Relaxed structures: Ti2NbMoS8

Biaxial strain was applied to Ti2NbMoS8 in the (100) plane. Positive strain is tensile. Indices refer to the conventional cell of the ordered crystal (C2/m). The atoms and the rest of the lattice relaxed, so that the only stress is the imposed one.

Ti2NbMoS8 (C2/m), -1% biaxial strain in the (100) plane, relaxed in PBEsol (VASP):
{"group": "C2/m", "cell": {"a": 11.461, "b": 6.805, "c": 6.562, "beta": 123.24}, "sites": [["Mo", "2c", 0, 0, 0.5], ["Nb", "2a", 0, 0, 0], ["S", "4i", 0.2449, 0.5, 0.7548], ["S", "4i", 0.2491, 0.5, 0.2416], ["S", "8j", 0.0011, 0.262, 0.7479], ["Ti", "4f", 0.25, 0.25, 0.5]]}

Ti2NbMoS8 (C2/m), -0.5% biaxial strain in the (100) plane, relaxed in PBEsol (VASP):
{"group": "C2/m", "cell": {"a": 11.448, "b": 6.839, "c": 6.595, "beta": 123.49}, "sites": [["Mo", "2c", 0, 0, 0.5], ["Nb", "2a", 0, 0, 0], ["S", "4i", 0.244, 0.5, 0.752], ["S", "4i", 0.2481, 0.5, 0.2425], ["S", "8j", 0.002, 0.2601, 0.7488], ["Ti", "4f", 0.25, 0.25, 0.5]]}

Ti2NbMoS8 (C2/m), +0.5% biaxial strain in the (100) plane, relaxed in PBEsol (VASP):
{"group": "C2/m", "cell": {"a": 11.42, "b": 6.908, "c": 6.661, "beta": 124.01}, "sites": [["Mo", "2c", 0, 0, 0.5], ["Nb", "2a", 0, 0, 0], ["S", "4i", 0.2421, 0.5, 0.7466], ["S", "4i", 0.246, 0.5, 0.2442], ["S", "8j", 0.004, 0.2564, 0.7506], ["Ti", "4f", 0.25, 0.25, 0.5]]}

Ti2NbMoS8 (C2/m), +1% biaxial strain in the (100) plane, relaxed in PBEsol (VASP):
{"group": "C2/m", "cell": {"a": 11.405, "b": 6.942, "c": 6.694, "beta": 124.27}, "sites": [["Mo", "2c", 0, 0, 0.5], ["Nb", "2a", 0, 0, 0], ["S", "4i", 0.2411, 0.5, 0.7438], ["S", "4i", 0.245, 0.5, 0.245], ["S", "8j", 0.005, 0.2545, 0.7516], ["Ti", "4f", 0.25, 0.25, 0.5]]}

Ti2NbMoS8 (C2/m), +1% biaxial strain in the (100) plane, other dimensions held, relaxed in PBEsol (VASP):
{"group": "C2/m", "cell": {"a": 11.47, "b": 6.942, "c": 6.694, "beta": 124.01}, "sites": [["Mo", "2c", 0, 0, 0.5], ["Nb", "2a", 0, 0, 0], ["S", "4i", 0.2429, 0.5, 0.7458], ["S", "4i", 0.2468, 0.5, 0.2465], ["S", "8j", 0.0034, 0.2547, 0.7501], ["Ti", "4f", 0.25, 0.25, 0.5]]}
